Computed properties of CrRh (Pmma)

The starting structure is a calculated one from the Alexandria database (agm002207345).

We optimised the atoms and lattice with plane-wave r2SCAN in VASP, keeping the symmetry. For comparison we relaxed it with PBEsol (VASP), the machine-learned potential PET-OMat-S and OFR2 (VASP).

Computing times, on virtual CPUs of a shared Intel Xeon server
Method | k-points | One run
r2SCAN (VASP) | 9×14×8 | not given
r2SCAN (GPAW) | 9×14×8 | 1.7 min on 8 CPUs
PBEsol (VASP) | 9×14×8 | not given
LAK (VASP) | 9×14×8 | not given
OFR2 (VASP) | 9×14×8 | not given
PET-OMat-S | n/a | under 1 s on 1 CPU
One run is the wall time to compute the 4-atom cell from scratch, at fixed geometry with those k-points, plus any analysis of its bands, orbitals and charges, which differs between methods.

The properties listed below are for a state with no moment on Cr. The Fermi velocity is from interpolated bands, which at times puts it 10 to 20% too low. OFR2 is an orbital-free form of r2SCAN, made for metals, which takes the density's Laplacian in place of the kinetic energy density. The density of states is a broadened average over interpolated bands, and can be 20% or more from the value at the Fermi level itself. The k-mesh alone can make changes of about 3% in the density of states, so its trend here is hardly resolved.

Formation energy (eV/atom): r2SCAN gives 0.089, PBEsol gives −0.093, PET-OMat-S gives −0.089, OFR2 gives −0.039
Volume per atom (Å³): r2SCAN gives 12.56, PBEsol gives 12.38, PET-OMat-S gives 12.82, OFR2 gives 12.39
Density of states at E_F (states/eV per atom): r2SCAN gives 1.02, PBEsol gives 1.00, OFR2 gives 1.02
Highest phonon at Γ (cm⁻¹): PBEsol gives 265, PET-OMat-S gives 252
Mean Fermi velocity (10⁵ m/s): r2SCAN gives 3.5, PBEsol gives 3.5, OFR2 gives 3.5

It has no band gap in r2SCAN, and the states at the Fermi level are mainly Cr d and Rh d.

At 0 K, PBEsol finds it unstable, with imaginary vibration at the zone centre (down to 34i cm⁻¹). In r2SCAN it is unstable against its elements.

The crystal is orthorhombic (Pmma). Its primitive cell in extended XYZ format, in Å:
4
Lattice="0 0 4.1501 2.6407 0 0 0 4.5851 0" pbc="T T T"
Cr 0 0.732 3.113
Cr 0 3.853 1.038
Rh 1.32 3.128 3.113
Rh 1.32 1.457 1.038